Relaxed structures: Cs3RbSe2

In Cs3RbSe2, every Se atom was replaced by S or Te. Each began in the structure of Cs3RbSe2, and the atoms and the lattice relaxed within its symmetry.

Cs3RbSe2 (P-4m2), relaxed in PBEsol+D3(BJ) (GPAW):
{"group": "P-4m2", "cell": {"a": 5.699, "c": 8.057}, "sites": [["Cs", "1a", 0, 0, 0], ["Cs", "1b", 0.5, 0.5, 0], ["Cs", "1c", 0.5, 0.5, 0.5], ["Rb", "1d", 0, 0, 0.5], ["Se", "2g", 0, 0.5, 0.256]]}

Cs3RbSe2 (P-4m2), relaxed in r2SCAN+D3(BJ) (GPAW):
{"group": "P-4m2", "cell": {"a": 5.861, "c": 8.285}, "sites": [["Cs", "1a", 0, 0, 0], ["Cs", "1b", 0.5, 0.5, 0], ["Cs", "1c", 0.5, 0.5, 0.5], ["Rb", "1d", 0, 0, 0.5], ["Se", "2g", 0, 0.5, 0.2565]]}

Cs3RbS2 (P-4m2), relaxed in PBEsol+D3(BJ) (GPAW):
{"group": "P-4m2", "cell": {"a": 5.51, "c": 7.79}, "sites": [["Cs", "1a", 0, 0, 0], ["Cs", "1b", 0.5, 0.5, 0], ["Cs", "1c", 0.5, 0.5, 0.5], ["Rb", "1d", 0, 0, 0.5], ["S", "2g", 0, 0.5, 0.256]]}

Cs3RbS2 (P-4m2), relaxed in r2SCAN+D3(BJ) (GPAW):
{"group": "P-4m2", "cell": {"a": 5.668, "c": 8.013}, "sites": [["Cs", "1a", 0, 0, 0], ["Cs", "1b", 0.5, 0.5, 0], ["Cs", "1c", 0.5, 0.5, 0.5], ["Rb", "1d", 0, 0, 0.5], ["S", "2g", 0, 0.5, 0.2564]]}

Cs3RbTe2 (P-4m2), relaxed in PBEsol (VASP):
{"group": "P-4m2", "cell": {"a": 6.165, "c": 8.715}, "sites": [["Cs", "1a", 0, 0, 0], ["Cs", "1b", 0.5, 0.5, 0], ["Cs", "1c", 0.5, 0.5, 0.5], ["Rb", "1d", 0, 0, 0.5], ["Te", "2g", 0, 0.5, 0.2556]]}

Cs3RbTe2 (P-4m2), relaxed in PBEsol+D3(BJ) (GPAW):
{"group": "P-4m2", "cell": {"a": 6.035, "c": 8.529}, "sites": [["Cs", "1a", 0, 0, 0], ["Cs", "1b", 0.5, 0.5, 0], ["Cs", "1c", 0.5, 0.5, 0.5], ["Rb", "1d", 0, 0, 0.5], ["Te", "2g", 0, 0.5, 0.256]]}

Cs3RbTe2 (P-4m2), held on the lattice of Cs3RbSe2, relaxed in r2SCAN (VASP):
{"group": "P-4m2", "cell": {"a": 5.912, "c": 8.359}, "sites": [["Cs", "1a", 0, 0, 0], ["Cs", "1b", 0.5, 0.5, 0], ["Cs", "1c", 0.5, 0.5, 0.5], ["Rb", "1d", 0, 0, 0.5], ["Te", "2g", 0, 0.5, 0.2573]]}

Cs3RbTe2 (P-4m2), held on the lattice of Cs3RbSe2, relaxed in PBEsol (VASP):
{"group": "P-4m2", "cell": {"a": 5.816, "c": 8.224}, "sites": [["Cs", "1a", 0, 0, 0], ["Cs", "1b", 0.5, 0.5, 0], ["Cs", "1c", 0.5, 0.5, 0.5], ["Rb", "1d", 0, 0, 0.5], ["Te", "2g", 0, 0.5, 0.2566]]}

Cs3RbTe2 (P-4m2), held on the lattice of Cs3RbSe2, relaxed in PBEsol+D3(BJ) (GPAW):
{"group": "P-4m2", "cell": {"a": 5.699, "c": 8.057}, "sites": [["Cs", "1a", 0, 0, 0], ["Cs", "1b", 0.5, 0.5, 0], ["Cs", "1c", 0.5, 0.5, 0.5], ["Rb", "1d", 0, 0, 0.5], ["Te", "2g", 0, 0.5, 0.2569]]}
